Relaxed structures: ZrPt2S2Se4

The amount of Sb in ZrPt2S2Se4 was varied, by putting it in place of one S atom (next to 1 Pt and 2 Zr) in cells of 54, 36 and 18 atoms. In each cell the atoms and the lattice relaxed.

ZrPt2S2Se4 (Cm), relaxed in r2SCAN+D3(BJ) (our DFT code):
{"group": "Cm", "cell": {"a": 18.356, "b": 3.681, "c": 5.824, "beta": 91.19}, "sites": [["Pt", "2a", 0.0005, 0, 0.0089], ["Pt", "2a", 0.1728, 0.5, 0.0071], ["S", "2a", 0.215, 0, 0.2538], ["S", "2a", 0.39, 0.5, 0.2346], ["Se", "2a", 0.0591, 0.5, 0.2404], ["Se", "2a", 0.1129, 0, 0.7857], ["Se", "2a", 0.2753, 0.5, 0.7083], ["Se", "2a", 0.4512, 0, 0.7559], ["Zr", "2a", 0.3233, 0, 0.0053]]}

ZrPt2S2Se4 (Cm), relaxed in r2SCAN+rVV10 (VASP):
{"group": "Cm", "cell": {"a": 18.372, "b": 3.687, "c": 5.863, "beta": 91.18}, "sites": [["Pt", "2a", 0.0005, 0, 0.0091], ["Pt", "2a", 0.1729, 0.5, 0.0075], ["S", "2a", 0.215, 0, 0.2529], ["S", "2a", 0.3899, 0.5, 0.2332], ["Se", "2a", 0.0591, 0.5, 0.2396], ["Se", "2a", 0.113, 0, 0.787], ["Se", "2a", 0.2752, 0.5, 0.709], ["Se", "2a", 0.4513, 0, 0.7569], ["Zr", "2a", 0.3232, 0, 0.0049]]}

ZrPt2S2Se4 (Cm), relaxed in HSE06+D3(BJ) (our DFT code):
{"group": "Cm", "cell": {"a": 18.07, "b": 3.645, "c": 5.543, "beta": 91.72}, "sites": [["Pt", "2a", 0.1731, 0.5, 0.0045], ["Pt", "2a", 0.5, 0.5, 0.0113], ["S", "2a", 0.215, 0, 0.2632], ["S", "2a", 0.3898, 0.5, 0.2508], ["Se", "2a", 0.0603, 0.5, 0.2507], ["Se", "2a", 0.1118, 0, 0.7746], ["Se", "2a", 0.2759, 0.5, 0.6942], ["Se", "2a", 0.4505, 0, 0.7451], ["Zr", "2a", 0.3236, 0, 0.0056]]}

Sb substituting for S (next to 1 Pt and 2 Zr) in ZrPt2S2Se4 (Cm), 8.33% Sb, spin-polarized, relaxed in r2SCAN+D3(BJ) (our DFT code):
54
Lattice="0 -11.05 0 0.1359 0 11.627 -9.1573 -5.525 5.6955" pbc="T T T"
Se -0.954 -5.468 1.288
Se -0.954 -1.898 1.288
Se -0.794 -9.208 1.552
S -5.2 -12.902 4.286
S -5.222 -9.208 4.296
S -5.2 -5.515 4.286
S -1.987 -11.052 4.412
S -1.987 -7.365 4.412
S -1.955 -3.683 4.454
Zr -3.185 -12.881 5.734
Pt -5.961 -11.056 5.725
Pt 0.054 -11.049 5.746
Zr -3.2 -9.208 5.748
Pt -5.961 -7.36 5.725
Pt 0.054 -7.367 5.746
Zr -3.185 -5.536 5.734
Pt -5.996 -3.683 5.696
Se -7.083 -12.893 6.98
Se -6.996 -9.208 7.049
Se -7.083 -5.523 6.98
Se -0.843 -9.208 7.193
Se -0.829 -5.531 7.271
Se -0.829 -1.836 7.271
Se -4.048 -11.055 7.465
Se -4.048 -7.361 7.465
Se -4.08 -3.683 7.454
Sb -1.856 -3.683 9.736
Se -7.991 -14.733 10.093
S -5.184 -12.871 10.087
S -5.184 -5.545 10.087
S -1.884 -11.17 10.166
Se -8.028 -11.025 10.155
Se -8.028 -7.391 10.155
S -1.884 -7.247 10.166
S -4.984 -9.208 10.307
Pt -9.088 -9.208 11.516
Zr -2.655 -9.208 11.492
Pt -5.933 -3.683 11.518
Zr -3.293 -12.826 11.648
Pt -5.933 -11.057 11.55
Pt 0.125 -11.045 11.572
Pt -5.933 -7.359 11.55
Pt 0.125 -7.372 11.572
Zr -3.293 -5.59 11.648
Se -7.047 -12.911 12.793
Se -7.009 -9.208 12.829
Se -7.047 -5.505 12.793
Se -3.993 -10.939 13.241
Se -3.993 -7.478 13.241
Se -4.02 -3.683 13.295
Se -7.958 -14.733 15.93
Se -7.899 -11.089 15.948
Se -7.899 -7.328 15.948
Pt -8.98 -9.208 17.159

Sb substituting for S (next to 1 Pt and 2 Zr) in ZrPt2S2Se4 (Cm), 8.33% Sb, spin-polarized, relaxed in rVV10 (our DFT code) (doubtful):
54
Lattice="0 -11.265 0 0.1427 0 11.4649 -9.3616 -5.6325 5.6131" pbc="T T T"
Se -1 -5.578 1.322
Se -1 -1.932 1.322
Se -0.842 -9.388 1.601
S -5.319 -13.151 4.175
S -5.328 -9.388 4.199
S -5.319 -5.624 4.175
S -2.048 -11.269 4.332
S -2.048 -7.506 4.332
S -2.022 -3.755 4.369
Zr -3.295 -13.13 5.63
Pt 0.058 -11.263 5.646
Pt 0.058 -7.512 5.646
Zr -3.295 -5.645 5.63
Pt -6.133 -3.755 5.616
Pt -6.077 -11.274 5.664
Zr -3.295 -9.388 5.659
Pt -6.077 -7.501 5.664
Pt 0.067 -3.755 5.717
Se -7.249 -13.152 6.937
Se -7.249 -5.623 6.937
Se -7.128 -9.388 7.03
Se -0.87 -9.388 7.116
Se -0.869 -5.622 7.201
Se -0.869 -1.888 7.201
Se -4.096 -11.272 7.413
Se -4.096 -7.503 7.413
Se -4.151 -3.755 7.38
Sb -1.901 -3.755 9.623
Se -8.151 -15.02 9.868
S -5.273 -13.119 9.895
Se -8.201 -11.241 9.939
Se -8.201 -7.534 9.939
S -5.273 -5.656 9.895
S -1.924 -11.361 9.975
S -1.924 -7.414 9.975
S -5.064 -9.388 10.134
Zr -2.699 -9.388 11.328
Pt -6.05 -3.755 11.343
Pt -6.054 -11.271 11.379
Pt 0.12 -11.256 11.418
Pt -6.054 -7.504 11.379
Pt 0.12 -7.519 11.418
Zr -3.372 -13.055 11.482
Zr -3.372 -5.72 11.482
Se -7.205 -13.164 12.64
Se -7.205 -5.611 12.64
Se -7.173 -9.388 12.675
Se -4.059 -11.141 13.094
Se -4.059 -7.634 13.094
Se -4.066 -3.755 13.134
Se -8.143 -15.02 15.656
Se -8.067 -11.299 15.697
Se -8.067 -7.476 15.697
Pt -9.164 -9.388 16.949

Sb substituting for S (next to 1 Pt and 2 Zr) in ZrPt2S2Se4 (Cm), 12.5% Sb, spin-polarized, relaxed in r2SCAN+D3(BJ) (our DFT code):
36
Lattice="0.0854 7.3798 5.822 -0.0794 7.3566 -5.7923 -9.2529 -1.846 -0.1464" pbc="T T T"
Pt -0.1 7.348 -5.753
Se -7.253 5.52 -4.597
Se -0.903 5.507 -4.157
Se -4.196 7.292 -4.248
Sb -1.987 7.359 -1.889
Se -8.099 7.376 -1.554
S -5.318 1.818 -1.541
Se -8.08 3.674 -1.545
S -5.281 5.531 -1.524
S -5.342 9.234 -1.523
S -2.034 10.943 -1.462
Se -8.181 11.092 -1.458
S -2.073 3.721 -1.339
Pt -9.204 5.525 -0.333
Pt -6.097 0 -0.092
Zr -3.322 1.825 -0.09
Pt -6.046 3.681 -0.1
Pt -0.005 3.695 -0.066
Pt -6.069 7.374 -0.091
Pt -6.1 11.043 -0.054
Pt -0.042 11.062 -0.072
Zr -2.76 12.889 -0.099
Zr -3.445 9.285 0.033
Zr -3.403 5.437 0.051
Se -7.206 1.862 1.153
Se -7.106 5.521 1.215
Se -7.238 9.174 1.169
Se -0.934 5.592 1.275
Se -0.967 9.151 1.251
Se -0.942 1.864 1.448
Se -4.152 11.166 1.624
Se -4.181 3.6 1.702
Se -4.15 7.38 1.676
Se -8.129 7.326 4.353
S -1.891 7.463 4.355
S -5.037 5.531 4.521

Sb substituting for S (next to 1 Pt and 2 Zr) in ZrPt2S2Se4 (Cm), 12.5% Sb, spin-polarized, relaxed in HSE06+D3(BJ) (our DFT code):
36
Lattice="0.0833 7.306 5.6038 -0.0733 7.2558 -5.5407 -9.1155 -1.8271 -0.1402" pbc="T T T"
Pt -0.102 7.237 -5.526
Se -7.143 5.432 -4.364
Se -4.121 7.187 -4.011
Se -0.883 5.403 -3.948
Sb -1.943 7.308 -1.826
S -5.251 1.809 -1.526
Se -7.947 3.641 -1.5
S -5.206 5.469 -1.485
Se -7.969 7.275 -1.511
S -5.269 9.11 -1.488
S -2.022 10.784 -1.451
Se -8.05 10.954 -1.438
S -2.056 3.699 -1.342
Pt -9.056 5.457 -0.262
Pt -6.01 -0.001 -0.095
Zr -3.272 1.809 -0.093
Pt -5.939 3.636 -0.065
Pt -0.01 3.654 -0.065
Pt -0.048 10.928 -0.069
Zr -2.717 12.722 -0.092
Pt -5.969 7.283 -0.049
Pt -6.002 10.907 -0.026
Zr -3.34 5.385 0.071
Zr -3.407 9.164 0.072
Se -7.099 1.835 1.16
Se -7.138 9.064 1.191
Se -6.981 5.449 1.259
Se -0.917 5.509 1.313
Se -0.955 9.058 1.285
Se -0.921 1.83 1.431
Se -4.073 11.048 1.647
Se -4.087 3.567 1.715
Se -4.079 7.287 1.717
Se -8.015 7.255 4.136
S -1.885 7.396 4.117
S -4.979 5.475 4.297

Sb substituting for S (next to 1 Pt and 2 Zr) in ZrPt2S2Se4 (Cm), 25% Sb, relaxed in r2SCAN+D3(BJ) (our DFT code):
18
Lattice="0.0682 -3.6859 5.7907 -0.0702 -3.6595 -5.7724 9.3674 1.8383 0.1113" pbc="T T T"
Se 2.026 -3.655 -4.478
Se 5.075 -1.833 -3.911
Sb 7.387 -1.854 -1.651
Se 1.154 -5.529 -1.366
S 3.995 -3.68 -1.371
Se 1.169 -1.816 -1.365
Pt 0.085 -3.672 -0.112
Pt 3.235 -5.511 0.056
Zr 5.933 -3.733 0.148
Pt 3.241 -1.826 0.052
Zr 5.943 0.049 0.129
Se 2.179 -3.664 1.369
Se 8.418 -3.638 1.432
Se 8.422 -0.012 1.43
Se 5.185 -1.83 1.801
S 4.082 -3.678 4.398
S 7.376 -1.853 4.555
Pt 0.085 -3.682 5.721

Sb substituting for S (next to 1 Pt and 2 Zr) in ZrPt2S2Se4 (Cm), 25% Sb, relaxed in rVV10 (our DFT code):
18
Lattice="0.05 -3.7594 5.782 -0.0495 -3.7258 -5.7595 9.576 1.8699 0.0759" pbc="T T T"
Se 2.094 -3.721 -4.456
Se 5.242 -1.867 -3.873
Sb 7.539 -1.89 -1.663
Se 1.176 -5.637 -1.417
S 4.1 -3.753 -1.413
Se 1.198 -1.851 -1.413
Pt 0.103 -3.744 -0.111
Pt 3.324 -5.62 0.041
Pt 3.328 -1.862 0.039
Zr 6.036 -3.813 0.137
Zr 6.044 0.058 0.112
Se 2.241 -3.736 1.39
Se 8.596 -3.706 1.416
Se 8.595 -0.018 1.408
Se 5.333 -1.865 1.818
S 4.169 -3.754 4.343
S 7.486 -1.891 4.524
Pt 0.06 -3.755 5.699

Sb substituting for S (next to 1 Pt and 2 Zr) in ZrPt2S2Se4 (Cm), 25% Sb, relaxed in r2SCAN+rVV10 (VASP):
18
Lattice="0.0684 -3.693 5.8249 -0.0703 -3.6652 -5.8056 9.3793 1.8413 0.1118" pbc="T T T"
Se 2.029 -3.661 -4.509
Se 5.081 -1.836 -3.936
Sb 7.396 -1.857 -1.656
Se 1.157 -5.539 -1.37
S 4 -3.687 -1.372
Se 1.171 -1.819 -1.369
Pt 0.086 -3.678 -0.115
Pt 3.241 -5.521 0.056
Pt 3.247 -1.829 0.051
Zr 5.948 0.05 0.133
Zr 5.938 -3.741 0.153
Se 2.182 -3.67 1.371
Se 8.43 -3.643 1.434
Se 8.433 -0.013 1.431
Se 5.19 -1.833 1.809
S 4.088 -3.685 4.429
S 7.384 -1.857 4.59
Pt 0.085 -3.689 5.754
